Relaxed structures: BaI2

The crystal structure of BaI2 was changed from Pnma to P-62m or octahedral (1T). The composition was held, and the atoms and the lattice relaxed within each structure's symmetry.

BaI2 (P-3m1), relaxed in LDA (VASP):
{"group": "P-3m1", "cell": {"a": 5.012, "c": 6.53}, "sites": [["Ba", "1a", 0, 0, 0], ["I", "2d", "1/3", "2/3", 0.2673]]}
